Relaxed structures: Zn2SSe

In strained Zn2SSe, one Zn atom in 18 (next to 3 S and 1 Se) was replaced by Mg, Fe or Cu. All runs used one cell of 36 atoms, in which the atoms and the lattice normal to the strained plane relaxed.

Zn2SSe (P3m1), under +3% of biaxial strain in the (0001) plane, relaxed in PBE (VASP):
{"group": "P3m1", "cell": {"a": 4.067, "c": 6.382}, "sites": [["S", "1b", "1/3", "2/3", 0.379], ["Se", "1c", "2/3", "1/3", 0.8769], ["Zn", "1b", "1/3", "2/3", 0.0081], ["Zn", "1c", "2/3", "1/3", 0.486]]}

Mg substituting for Zn (next to 3 S and 1 Se) in Zn2SSe (P3m1), under +3% of biaxial strain in the (0001) plane, 1 in 18, relaxed in PBE (VASP):
{"group": "R3m", "cell": {"a": 12.2, "c": 19.187}, "sites": [["Mg", "3a", 0, 0, 0.2696], ["S", "9b", 0.1028, 0.5514, 0.903], ["S", "9b", 0.111, 0.222, 0.5708], ["S", "9b", 0.111, 0.222, 0.9047], ["Se", "3a", 0, 0, 0.0716], ["Se", "3a", 0, 0, 0.4049], ["Se", "3a", 0, 0, 0.737], ["Se", "18c", 0.0008, 0.3339, 0.4032], ["Zn", "3a", 0, 0, 0.6068], ["Zn", "3a", 0, 0, 0.9408], ["Zn", "9b", 0.1085, 0.5543, 0.7799], ["Zn", "9b", 0.111, 0.2219, 0.7812], ["Zn", "9b", 0.111, 0.2221, 0.4474], ["Zn", "18c", 0.0008, 0.3357, 0.2732]]}

Fe substituting for Zn (next to 3 S and 1 Se) in Zn2SSe (P3m1), under +3% of biaxial strain in the (0001) plane, 1 in 18, spin-polarized, relaxed in PBE (VASP):
{"group": "R3m", "cell": {"a": 12.2, "c": 19.113}, "sites": [["Fe", "3a", 0, 0, 0.271], ["S", "9b", 0.1102, 0.2204, 0.238], ["S", "9b", 0.1109, 0.2219, 0.5707], ["S", "9b", 0.1111, 0.5555, 0.571], ["Se", "3a", 0, 0, 0.0705], ["Se", "3a", 0, 0, 0.4009], ["Se", "3a", 0, 0, 0.7368], ["Se", "18c", 0, 0.3333, 0.4036], ["Zn", "3a", 0, 0, 0.6064], ["Zn", "3a", 0, 0, 0.9401], ["Zn", "9b", 0.1108, 0.2215, 0.4469], ["Zn", "9b", 0.1109, 0.5554, 0.7808], ["Zn", "9b", 0.111, 0.2221, 0.7806], ["Zn", "18c", 0, 0.3336, 0.9397]]}

Cu substituting for Zn (next to 3 S and 1 Se) in Zn2SSe (P3m1), under +3% of biaxial strain in the (0001) plane, 1 in 18, spin-polarized, relaxed in PBE (VASP):
{"group": "R3m", "cell": {"a": 12.2, "c": 19.069}, "sites": [["Cu", "3a", 0, 0, 0.2712], ["S", "9b", 0.11, 0.2199, 0.2386], ["S", "9b", 0.1106, 0.5553, 0.5712], ["S", "9b", 0.1109, 0.2219, 0.5707], ["Se", "3a", 0, 0, 0.0703], ["Se", "3a", 0, 0, 0.4005], ["Se", "3a", 0, 0, 0.7367], ["Se", "18c", 0.0001, 0.3334, 0.0702], ["Zn", "3a", 0, 0, 0.6058], ["Zn", "3a", 0, 0, 0.9398], ["Zn", "9b", 0.1101, 0.2201, 0.4468], ["Zn", "9b", 0.111, 0.2221, 0.1152], ["Zn", "9b", 0.1111, 0.5556, 0.4475], ["Zn", "18c", 0.0011, 0.3362, 0.939]]}
